Trigonal Hf5ZrS3 from first principles

This crystal was derived from Zr2S (P-3m1) by replacing 83.3% of the Zr by Hf in an ordered pattern.

Method
We optimised the atoms and lattice with plane-wave r2SCAN in our DFT code, keeping the symmetry. We then ran RPA@r2SCAN (VASP) on the result. For comparison we relaxed it with the hybrid HSE06 (our DFT code) and PBEsol (our DFT code).

Computing times, on virtual CPUs of a shared AMD EPYC server
Method | k-points | One run
r2SCAN (our DFT code) | 7×7×7 | 2.3 min on 1 CPU
PBEsol (our DFT code) | 7×7×7 | 1.8 min on 1 CPU
HSE06 (our DFT code) | 7×7×7 | 93 s on 12 CPUs
RPA@r2SCAN (VASP) | n/a | not given
One run is the wall time to compute the 9-atom cell from scratch, at fixed geometry with those k-points, plus any analysis of its bands, orbitals and charges, which differs between methods. The RPA's time for a cell covers about twenty starts of its program, on the primitive cell and several k-meshes, which count as one run.

The formation energy's elemental references include the S8 molecule. The RPA's numerical error is about 5 meV per atom in a crystal with a clear gap and 15 in one without, or at times three times that, so it doesn't resolve smaller differences. HSE06 tends to make a metal's bands too wide and its moments too large, so a GGA is often nearer to measurement. The density of states is a broadened average over interpolated bands, and can be 20% or more from the value at the Fermi level itself.

Structure
The crystal is trigonal, R3 (No. 146, hexagonal axes), with a = 5.965 Å, c = 17.062 Å. Its sites are S 9b (0.3335, 0.0030, 0.3331); Hf 9b (0.3325, 0.3344, 0.2359), 3a (0, 0, 0.4312), 3a (0, 0, 0.0981); Zr 3a (0, 0, 0.7637).

Properties
Formation energy (eV/atom): r2SCAN gives −1.171, HSE06 gives −1.154, PBEsol gives −1.111, RPA@r2SCAN gives −1.153
Volume per atom (Å³): r2SCAN gives 19.47, HSE06 gives 19.43, PBEsol gives 18.93
Bulk modulus (GPa): r2SCAN gives 137, PBEsol gives 142
Density of states within 0.4 eV of E_F (states/eV per atom): r2SCAN gives 0.30, HSE06 gives 0.24, PBEsol gives 0.37
Shear modulus (GPa): r2SCAN gives 65, PBEsol gives 59
Debye temperature from elasticity (K): r2SCAN gives 311, PBEsol gives 297

It has no band gap in r2SCAN, and the states at the Fermi level are mainly Hf d. It has none in HSE06 either.

Stability
At 0 K, PBEsol finds no imaginary vibration at the zone centre. In RPA@r2SCAN (VASP), at the r2SCAN geometry, this crystal's energy of mixing from Zr2S and Hf2S in the P-3m1 structure is −0.8 meV/atom. Between two structures, the frozen 4f shell of Hf can add up to 5 meV per atom for each 1% by which their volumes differ.